Relaxed structures: Cr2Al

Hydrostatic pressure was applied to Cr2Al. The atoms and the lattice relaxed at each pressure.

Cr2Al (I4/mmm), relaxed in optB88-vdW (VASP):
{"group": "I4/mmm", "cell": {"a": 2.939, "c": 8.662}, "sites": [["Al", "2a", 0, 0, 0], ["Cr", "4e", 0, 0, 0.3147]]}

Cr2Al (I4/mmm), relaxed in HSEsol (our DFT code):
{"group": "I4/mmm", "cell": {"a": 2.881, "c": 8.63}, "sites": [["Al", "2a", 0, 0, 0], ["Cr", "4e", 0, 0, 0.3138]]}

Cr2Al (I4/mmm), at 2 GPa, relaxed in r2SCAN (our DFT code):
{"group": "I4/mmm", "cell": {"a": 2.921, "c": 8.601}, "sites": [["Al", "2a", 0, 0, 0], ["Cr", "4e", 0, 0, 0.3152]]}

Cr2Al (I4/mmm), at 2 GPa, relaxed in PBEsol (our DFT code):
{"group": "I4/mmm", "cell": {"a": 2.914, "c": 8.541}, "sites": [["Al", "2a", 0, 0, 0], ["Cr", "4e", 0, 0, 0.3154]]}

Cr2Al (I4/mmm), at 2 GPa, relaxed in optB88-vdW (VASP):
{"group": "I4/mmm", "cell": {"a": 2.93, "c": 8.626}, "sites": [["Al", "2a", 0, 0, 0], ["Cr", "4e", 0, 0, 0.3149]]}

Cr2Al (I4/mmm), at 2 GPa, relaxed in HSE06 (our DFT code):
{"group": "I4/mmm", "cell": {"a": 2.893, "c": 8.661}, "sites": [["Al", "2a", 0, 0, 0], ["Cr", "4e", 0, 0, 0.3141]]}

Cr2Al (I4/mmm), at 2 GPa, relaxed in HSEsol (our DFT code):
{"group": "I4/mmm", "cell": {"a": 2.873, "c": 8.596}, "sites": [["Al", "2a", 0, 0, 0], ["Cr", "4e", 0, 0, 0.3141]]}

Cr2Al (I4/mmm), at 4 GPa, relaxed in r2SCAN (our DFT code):
{"group": "I4/mmm", "cell": {"a": 2.913, "c": 8.568}, "sites": [["Al", "2a", 0, 0, 0], ["Cr", "4e", 0, 0, 0.3154]]}

Cr2Al (I4/mmm), at 4 GPa, relaxed in PBEsol (our DFT code):
{"group": "I4/mmm", "cell": {"a": 2.906, "c": 8.508}, "sites": [["Al", "2a", 0, 0, 0], ["Cr", "4e", 0, 0, 0.3156]]}

Cr2Al (I4/mmm), at 4 GPa, relaxed in optB88-vdW (VASP):
{"group": "I4/mmm", "cell": {"a": 2.921, "c": 8.59}, "sites": [["Al", "2a", 0, 0, 0], ["Cr", "4e", 0, 0, 0.3151]]}

Cr2Al (I4/mmm), at 4 GPa, relaxed in HSE06 (our DFT code):
{"group": "I4/mmm", "cell": {"a": 2.885, "c": 8.627}, "sites": [["Al", "2a", 0, 0, 0], ["Cr", "4e", 0, 0, 0.3143]]}

Cr2Al (I4/mmm), at 4 GPa, relaxed in HSEsol (our DFT code):
{"group": "I4/mmm", "cell": {"a": 2.866, "c": 8.564}, "sites": [["Al", "2a", 0, 0, 0], ["Cr", "4e", 0, 0, 0.3142]]}

Cr2Al (I4/mmm), at 6 GPa, relaxed in r2SCAN (our DFT code):
{"group": "I4/mmm", "cell": {"a": 2.905, "c": 8.537}, "sites": [["Al", "2a", 0, 0, 0], ["Cr", "4e", 0, 0, 0.3156]]}

Cr2Al (I4/mmm), at 6 GPa, relaxed in PBEsol (our DFT code):
{"group": "I4/mmm", "cell": {"a": 2.898, "c": 8.477}, "sites": [["Al", "2a", 0, 0, 0], ["Cr", "4e", 0, 0, 0.3158]]}

Cr2Al (I4/mmm), at 6 GPa, relaxed in optB88-vdW (VASP):
{"group": "I4/mmm", "cell": {"a": 2.913, "c": 8.558}, "sites": [["Al", "2a", 0, 0, 0], ["Cr", "4e", 0, 0, 0.3154]]}

Cr2Al (I4/mmm), at 6 GPa, relaxed in HSE06 (our DFT code):
{"group": "I4/mmm", "cell": {"a": 2.878, "c": 8.594}, "sites": [["Al", "2a", 0, 0, 0], ["Cr", "4e", 0, 0, 0.3145]]}

Cr2Al (I4/mmm), at 6 GPa, relaxed in HSEsol (our DFT code):
{"group": "I4/mmm", "cell": {"a": 2.859, "c": 8.532}, "sites": [["Al", "2a", 0, 0, 0], ["Cr", "4e", 0, 0, 0.3144]]}
